Relaxed structures: MgCo2S4

In MgCo2S4, a fraction x of the Mg atoms was replaced by Ca. Every composition used one cell of 14 atoms with 2 of these sites, and the atoms and the lattice relaxed.

MgCo2S4 (Fd-3m), relaxed in LDA (VASP):
{"group": "Fd-3m", "origin": 2, "cell": {"a": 9.592}, "sites": [["Co", "16c", 0, 0, 0], ["Mg", "8b", 0.125, 0.125, 0.625], ["S", "32e", 0.019, 0.019, 0.231]]}

MgCo2S4 (Fd-3m), relaxed in SCAN (VASP):
{"group": "Fd-3m", "origin": 2, "cell": {"a": 9.745}, "sites": [["Co", "16c", 0, 0, 0], ["Mg", "8b", 0.125, 0.125, 0.625], ["S", "32e", 0.017, 0.017, 0.233]]}

CaMgCo4S8 (F-43m), relaxed in LDA (VASP):
{"group": "F-43m", "cell": {"a": 9.748}, "sites": [["Ca", "4a", 0, 0, 0], ["Co", "16e", 0.1259, 0.1259, 0.3741], ["Mg", "4d", 0.25, 0.25, 0.75], ["S", "16e", 0.1062, 0.1062, 0.6062], ["S", "16e", 0.1493, 0.1493, 0.1493]]}

CaMgCo4S8 (F-43m), relaxed in SCAN (VASP):
{"group": "F-43m", "cell": {"a": 9.935}, "sites": [["Ca", "4a", 0, 0, 0], ["Co", "16e", 0.1262, 0.1262, 0.3738], ["Mg", "4d", 0.25, 0.25, 0.75], ["S", "16e", 0.1083, 0.1083, 0.6083], ["S", "16e", 0.1482, 0.1482, 0.1482]]}

CaCo2S4 (Fd-3m), relaxed in PBEsol (Quantum ESPRESSO):
{"group": "Fd-3m", "origin": 2, "cell": {"a": 9.975}, "sites": [["Ca", "8b", 0.125, 0.125, 0.625], ["Co", "16c", 0, 0, 0], ["S", "32e", 0.0241, 0.0241, 0.2259]]}

CaCo2S4 (Fd-3m), relaxed in LDA (VASP):
{"group": "Fd-3m", "origin": 2, "cell": {"a": 9.893}, "sites": [["Ca", "8b", 0.125, 0.125, 0.625], ["Co", "16c", 0, 0, 0], ["S", "32e", 0.0241, 0.0241, 0.2259]]}

CaCo2S4 (Fd-3m), relaxed in SCAN (VASP):
{"group": "Fd-3m", "origin": 2, "cell": {"a": 10.109}, "sites": [["Ca", "8b", 0.125, 0.125, 0.625], ["Co", "16c", 0, 0, 0], ["S", "32e", 0.0228, 0.0228, 0.2272]]}
